Crystal record: Hf2Ti2C3 (C2/m)

The starting structure is a calculated one from the Alexandria database (agm003304311).

Method
The geometry is from r2SCAN (VASP, 520 eV cutoff) under symmetry constraints. Values from PBEsol (GPAW), the machine-learned potential MACE-MPA-0 and SOGGA (VASP) follow a separate relaxation.

Computing times, on virtual CPUs of a shared Intel Xeon server
Method | k-points | One run
r2SCAN (VASP) | 12×12×7 | not given
r2SCAN (GPAW) | 12×12×7 | 6.7 min on 8 CPUs
PBEsol (GPAW) | 12×12×7 | 3.1 min on 6 CPUs
SOGGA (VASP) | 12×12×7 | not given
MACE-MPA-0 | n/a | under 1 s on 1 CPU
PBEsol+DMFT (w2dynamics) | 12×6×12 | not given
One run is the wall time to compute the 7-atom cell from scratch, at fixed geometry with those k-points, plus any analysis of its bands, orbitals and charges, which differs between methods. DMFT's k-points and times are for primitive cells, which can have fewer atoms, and one run covers its bands and all the iterations of its loop.

The formation energy's elemental references include diamond-cubic C. SOGGA is a GGA for solids, which keeps the gradient expansion to second order. The density of states is a broadened average over interpolated bands, and can be 20% or more from the value at the Fermi level itself.

Structure
The crystal is monoclinic (C2/m). Its primitive cell in POSCAR format:
Hf2Ti2C3
1.0
5.3496 -1.6107 -0.0019
5.3496 1.6107 -0.0019
-1.2631 0 5.2814
C Ti Hf
3 2 2
Direct
0 0 0
0.2496 0.2496 0.7406
0.7504 0.7504 0.2594
0.1417 0.1417 0.3562
0.8583 0.8583 0.6438
0.3802 0.3802 0.1323
0.6198 0.6198 0.8677

Properties
Method | Formation energy (eV/atom) | Volume per atom (Å³) | Bulk modulus (GPa) | Density of states at E_F (states/eV per atom)
r2SCAN | −1.032 | 13.00 | n/a | 0.35
PBEsol | −0.892 | 12.80 | n/a | 0.38
MACE-MPA-0 | −0.908 | 13.02 | 200 | n/a
SOGGA | −0.902 | 12.65 | n/a | 0.37

It has no band gap in r2SCAN, and the states at the Fermi level are mainly Ti d and Hf d. Dynamical mean-field theory (PBEsol+DMFT in w2dynamics; U = 3.7 eV and J = 0.57 eV on Ti d) describes the paramagnet at 600 K. Such results depend on U and J. The paramagnet is a Fermi liquid. It has a mass enhancement of 1.1 and no large unscreened d moment.

Stability
At 0 K, MACE-MPA-0 finds no imaginary vibration in a supercell of 56 atoms.